TaCo3Si2 (P4/mmm)

This crystal was built from MoRu3Si2 (P4/mmm) by replacing Ru by Co, then replacing Mo by Ta.

We optimised the atoms and lattice with plane-wave r2SCAN in VASP, keeping the symmetry. For comparison we relaxed it with PBEsol (VASP), the machine-learned potential SevenNet-l3i5 and OFR2 (VASP).

Computing times, on virtual CPUs of a shared Intel Xeon server
Method | k-points | One run
r2SCAN (VASP) | 14×14×4 | not given
PBEsol (VASP) | 14×14×4 | not given
r2SCAN+SOC (VASP) | 14×14×4 | not given
OFR2 (VASP) | 14×14×4 | not given
revTPSS (VASP) | 14×14×4 | not given
SevenNet-l3i5 | n/a | under 1 s on 1 CPU
PBEsol+DMFT (w2dynamics) | 20×20×6 | 8.4 min on 8 CPUs
One run is the wall time to compute the 6-atom cell from scratch, at fixed geometry with those k-points, plus any analysis of its bands, orbitals and charges, which differs between methods. DMFT's k-points and times are for primitive cells, which can have fewer atoms, and one run covers its bands and all the iterations of its loop.

r2SCAN tends to overstate a metal's moments. OFR2 is an orbital-free form of r2SCAN, made for metals, which takes the density's Laplacian in place of the kinetic energy density. The density of states is a broadened average over interpolated bands, and can be 20% or more from the value at the Fermi level itself. The spins were started parallel, and another order may lie lower.

The crystal is tetragonal (P4/mmm). Its primitive cell in extended XYZ format, in Å:
6
Lattice="2.7502 0 0 0 2.7502 0 0 0 9.1264" pbc="T T T"
Si 0 0 3.154
Si 0 0 5.972
Ta 0 0 0
Co 1.375 1.375 4.563
Co 1.375 1.375 1.913
Co 1.375 1.375 7.213

Formation energy (eV/atom): r2SCAN gives −0.372, PBEsol gives −0.535, SevenNet-l3i5 gives −0.457, OFR2 gives −0.429
Spin moment per atom (μB): r2SCAN gives 0.27, PBEsol gives 0.09, OFR2 gives 0.20
Volume per atom (Å³): r2SCAN gives 11.50, PBEsol gives 11.37, SevenNet-l3i5 gives 11.61, OFR2 gives 11.38
Bulk modulus (GPa): SevenNet-l3i5 gives 292
Density of states at E_F (states/eV per atom): r2SCAN gives 0.43, PBEsol gives 0.71, OFR2 gives 0.46

It has no band gap in r2SCAN, and the states at the Fermi level are mainly Co d and Ta d. Dynamical mean-field theory (PBEsol+DMFT in w2dynamics; U = 7.3 eV and J = 0.88 eV on Co d) describes the paramagnet at 600 K. Such results depend on U and J. The paramagnet is a Fermi liquid. It has a mass enhancement of 1.4 and no large unscreened d moment.

At 0 K, SevenNet-l3i5 finds no imaginary vibration in a supercell of 24 atoms.